Cubic Ba2LaRuS6 from first principles

This crystal was derived from Ba2NdRuO6 (Fm-3m) by replacing Nd by La, then replacing O by S.

Method
Our DFT code relaxed the cell in r2SCAN, with our DFT code's soft PAW datasets, plane waves to 500 eV, Gaussian smearing of 0.1 eV. That geometry also served for the hybrid HSE06 (our DFT code).

Computing times, on virtual CPUs of a shared AMD EPYC server
Method | k-points | One run
r2SCAN (our DFT code) | 7×7×7 | 1.8 min on 1 CPU
r2SCAN (VASP) | 7×7×7 | not given
r2SCAN+D3(BJ)-ATM (our DFT code) | 7×7×7 | 65 s on 1 CPU
HSE06 (our DFT code) | 7×7×7 | 2 min on 16 CPUs
HISS (our DFT code) | 7×7×7 | 85 s on 16 CPUs
PBEsol+DMFT (w2dynamics) | 6×6×6 | not given
One run is the wall time to compute the 10-atom cell from scratch, at fixed geometry with those k-points, plus any analysis of its bands, orbitals and charges, which differs between methods. DMFT's k-points and times are for primitive cells, which can have fewer atoms, and one run covers its bands and all the iterations of its loop.

A machine-learned potential finds that this structure, once disturbed, distorts and gains at least 18 meV per atom. r2SCAN tends to overstate a metal's moments. The formation energy's elemental references include the S8 molecule. HSE06 tends to make a metal's bands too wide and its moments too large, so a GGA is often nearer to measurement. The density of states is a broadened average over interpolated bands, and can be 20% or more from the value at the Fermi level itself. Bulk Ba2LaRuS6 was computed with parallel spins. At its relaxed geometry under PBEsol, the lower of two antiparallel starts ends about 40 meV per magnetic atom lower, so the moment, gap and stability given are not the ground state's. That test may not hold for r2SCAN, which finds much larger moments.

Structure
The crystal is cubic (Fm-3m). Its primitive cell in JSON:
{"lattice_angstrom": [[0.0, 5.0833, 5.0833], [5.0833, 0.0, 5.0833], [5.0833, 5.0833, 0.0]], "species": ["S", "S", "S", "S", "S", "S", "Ru", "Ba", "Ba", "La"], "fractional": [[0.7311, 0.2689, 0.2689], [0.2689, 0.7311, 0.7311], [0.2689, 0.7311, 0.2689], [0.7311, 0.2689, 0.7311], [0.2689, 0.2689, 0.7311], [0.7311, 0.7311, 0.2689], [0.5, 0.5, 0.5], [0.25, 0.25, 0.25], [0.75, 0.75, 0.75], [0.0, 0.0, 0.0]]}

Properties
Property | r2SCAN | HSE06
Formation energy (eV/atom) | −1.572 | n/a
Spin moment per atom (μB) | 0.30 | 0.30
Volume per atom (Å³) | 26.27 | n/a
Density of states within 0.4 eV of E_F (states/eV per atom) | 0.45 | 0.25

It has no band gap in r2SCAN, and the states at the Fermi level are mainly S p and Ru d. It has none in HSE06 either. Local-orbital PBEsol in the program SIESTA disagrees on the density of states within 0.4 eV of E_F, giving 0.94 states/eV per atom. SOGGA in the program VASP disagrees on the density of states within 0.4 eV of E_F, giving 0.93 states/eV per atom. Dynamical mean-field theory (PBEsol+DMFT in w2dynamics; U = 4.8 eV and J = 0.62 eV on Ru d; a static U of 3 eV on S p; no 4f states) describes the paramagnet at 600 K. Such results depend on U and J, and some true Mott insulators stay metals. The paramagnet is a bad metal, in which d electrons of Ru scatter too strongly to form quasiparticles, so it has no mass enhancement. It has unscreened d moments of up to 2.0 μB.

Stability
At 0 K, the machine-learned potential SevenNet-l3i5 finds it unstable, with imaginary vibration at the zone centre (down to 102i cm⁻¹).